Relaxed structures: MgCdSTe

In MgCdSTe, a fraction x of the Cd atoms was replaced by Mn. Every composition used one cell of 16 atoms with 4 of these sites, and the atoms and the lattice relaxed.

MgCdSTe (Pmc21), relaxed in HSE06 (VASP):
{"group": "Pmc2_1", "cell": {"a": 4.371, "b": 7.488, "c": 7.062}, "sites": [["Cd", "2b", 0.5, 0.1861, 0.4789], ["Mg", "2a", 0, 0.3618, 0.0242], ["S", "2a", 0, 0.3447, 0.3711], ["Te", "2b", 0.5, 0.179, 0.8798]]}

Mg4MnCd3S4Te4 (Cm), spin-polarized, relaxed in PBEsol (VASP):
{"group": "Cm", "cell": {"a": 13.968, "b": 8.612, "c": 10.132, "beta": 133.29}, "sites": [["Cd", "2a", 0.3492, 0, 0.1876], ["Cd", "2a", 0.3547, 0.5, 0.1807], ["Cd", "2a", 0.418, 0, 0.8189], ["Mg", "4b", 0.0571, 0.2525, 0.6409], ["Mg", "4b", 0.1693, 0.2501, 0.364], ["Mn", "2a", 0.4178, 0.5, 0.8021], ["S", "4b", 0.3941, 0.2566, 0.6652], ["S", "4b", 0.4843, 0.2489, 0.3431], ["Te", "2a", 0.1369, 0, 0.1636], ["Te", "2a", 0.1539, 0.5, 0.18], ["Te", "2a", 0.2206, 0, 0.8229], ["Te", "2a", 0.2311, 0.5, 0.8178]]}

Mg2MnCdS2Te2 (Cm), spin-polarized, relaxed in PBEsol (VASP):
{"group": "Cm", "cell": {"a": 13.862, "b": 8.555, "c": 10.088, "beta": 133.4}, "sites": [["Cd", "2a", 0.0946, 0.5, 0.1828], ["Cd", "2a", 0.1748, 0.5, 0.824], ["Mg", "4b", 0.306, 0.2522, 0.6389], ["Mg", "4b", 0.4171, 0.2533, 0.361], ["Mn", "2a", 0.1183, 0, 0.1943], ["Mn", "2a", 0.1618, 0, 0.8004], ["S", "4b", 0.1426, 0.2423, 0.6644], ["S", "4b", 0.2283, 0.2451, 0.3356], ["Te", "2a", 0.3831, 0, 0.1621], ["Te", "2a", 0.4171, 0.5, 0.1837], ["Te", "2a", 0.4727, 0, 0.8213], ["Te", "2a", 0.4815, 0.5, 0.8316]]}

Mg2MnCdS2Te2 (Cm), spin-polarized, relaxed in r2SCAN (VASP):
{"group": "Cm", "cell": {"a": 13.95, "b": 8.649, "c": 10.173, "beta": 133.27}, "sites": [["Cd", "2a", 0.3519, 0, 0.1788], ["Cd", "2a", 0.4134, 0.5, 0.8151], ["Mg", "4b", 0.0566, 0.2484, 0.6388], ["Mg", "4b", 0.1678, 0.251, 0.3612], ["Mn", "2a", 0.3599, 0.5, 0.1968], ["Mn", "2a", 0.4225, 0, 0.8088], ["S", "4b", 0.3921, 0.2447, 0.6607], ["S", "4b", 0.4814, 0.2567, 0.3393], ["Te", "2a", 0.1498, 0.5, 0.1732], ["Te", "2a", 0.1504, 0, 0.1789], ["Te", "2a", 0.2202, 0.5, 0.8323], ["Te", "2a", 0.228, 0, 0.8163]]}

Mg4Mn3CdS4Te4 (Cm), spin-polarized, relaxed in PBEsol (VASP):
{"group": "Cm", "cell": {"a": 13.763, "b": 8.518, "c": 10.007, "beta": 133.34}, "sites": [["Cd", "2a", 0.3461, 0, 0.1785], ["Mg", "4b", 0.0575, 0.249, 0.6428], ["Mg", "4b", 0.1675, 0.253, 0.3623], ["Mn", "2a", 0.364, 0.5, 0.1966], ["Mn", "2a", 0.4116, 0.5, 0.8037], ["Mn", "2a", 0.424, 0, 0.8092], ["S", "4b", 0.3941, 0.2514, 0.6711], ["S", "4b", 0.4776, 0.2561, 0.3369], ["Te", "2a", 0.1363, 0, 0.1634], ["Te", "2a", 0.1533, 0.5, 0.1697], ["Te", "2a", 0.2303, 0.5, 0.834], ["Te", "2a", 0.2328, 0, 0.8186]]}

Mg4Mn3CdS4Te4 (Cm), spin-polarized, relaxed in r2SCAN (VASP):
{"group": "Cm", "cell": {"a": 13.87, "b": 8.613, "c": 10.113, "beta": 133.23}, "sites": [["Cd", "2a", 0.3486, 0, 0.1812], ["Mg", "4b", 0.0576, 0.2498, 0.6415], ["Mg", "4b", 0.1681, 0.2519, 0.3619], ["Mn", "2a", 0.3618, 0.5, 0.1934], ["Mn", "2a", 0.4137, 0.5, 0.8055], ["Mn", "2a", 0.4219, 0, 0.8108], ["S", "4b", 0.3932, 0.2506, 0.6662], ["S", "4b", 0.481, 0.2556, 0.3403], ["Te", "2a", 0.1397, 0, 0.1686], ["Te", "2a", 0.1522, 0.5, 0.1734], ["Te", "2a", 0.2267, 0.5, 0.8289], ["Te", "2a", 0.2277, 0, 0.8185]]}

MgMnSTe (Pmc21), spin-polarized, relaxed in HSE06 (VASP):
{"group": "Pmc2_1", "cell": {"a": 4.303, "b": 7.38, "c": 6.906}, "sites": [["Mg", "2a", 0, 0.3595, 0.0255], ["Mn", "2b", 0.5, 0.191, 0.4733], ["S", "2a", 0, 0.3365, 0.3806], ["Te", "2b", 0.5, 0.1726, 0.8746]]}

MgMnSTe (Pmc21), spin-polarized, relaxed in PBEsol (VASP):
{"group": "Pmc2_1", "cell": {"a": 4.244, "b": 7.227, "c": 6.836}, "sites": [["Mg", "2a", 0, 0.3583, 0.0283], ["Mn", "2b", 0.5, 0.1934, 0.4724], ["S", "2a", 0, 0.3304, 0.3856], ["Te", "2b", 0.5, 0.167, 0.8677]]}

MgMnSTe (Pmc21), spin-polarized, relaxed in r2SCAN (VASP):
{"group": "Pmc2_1", "cell": {"a": 4.289, "b": 7.331, "c": 6.9}, "sites": [["Mg", "2a", 0, 0.3594, 0.0262], ["Mn", "2b", 0.5, 0.1916, 0.4739], ["S", "2a", 0, 0.3348, 0.3813], ["Te", "2b", 0.5, 0.1713, 0.8725]]}
